Relaxed structures: FePtPdNi

Biaxial strain was applied to FePtPdNi in the (001) plane. Positive strain is tensile. Indices refer to the conventional cell of the ordered crystal (Pmmm). On the tetragonal axes of the simpler crystal in which Fe and Ni aren't told apart, (001) is of the type {100}. The atoms and the rest of the lattice relaxed, so that the only stress is the imposed one.

FePtPdNi (Pmmm), +1% biaxial strain in the (001) plane, spin-polarized, relaxed in PBE (VASP):
{"group": "Pmmm", "cell": {"a": 3.71, "b": 3.824, "c": 3.882}, "sites": [["Fe", "1a", 0, 0, 0], ["Ni", "1g", 0, 0.5, 0.5], ["Pd", "1f", 0.5, 0.5, 0], ["Pt", "1d", 0.5, 0, 0.5]]}

FePtPdNi (Pmmm), +2% biaxial strain in the (001) plane, spin-polarized, relaxed in PBE (VASP):
{"group": "Pmmm", "cell": {"a": 3.746, "b": 3.78, "c": 3.92}, "sites": [["Fe", "1a", 0, 0, 0], ["Ni", "1g", 0, 0.5, 0.5], ["Pd", "1f", 0.5, 0.5, 0], ["Pt", "1d", 0.5, 0, 0.5]]}

FePtPdNi (Pmmm), +3% biaxial strain in the (001) plane, spin-polarized, relaxed in PBE (VASP):
{"group": "Pmmm", "cell": {"a": 3.734, "b": 3.783, "c": 3.959}, "sites": [["Fe", "1a", 0, 0, 0], ["Ni", "1d", 0.5, 0, 0.5], ["Pd", "1f", 0.5, 0.5, 0], ["Pt", "1g", 0, 0.5, 0.5]]}

FePtPdNi (Pmmm), +3% biaxial strain in the (001) plane, other dimensions held, spin-polarized, relaxed in PBE (VASP):
{"group": "Pmmm", "cell": {"a": 3.783, "b": 3.868, "c": 3.959}, "sites": [["Fe", "1a", 0, 0, 0], ["Ni", "1g", 0, 0.5, 0.5], ["Pd", "1f", 0.5, 0.5, 0], ["Pt", "1d", 0.5, 0, 0.5]]}
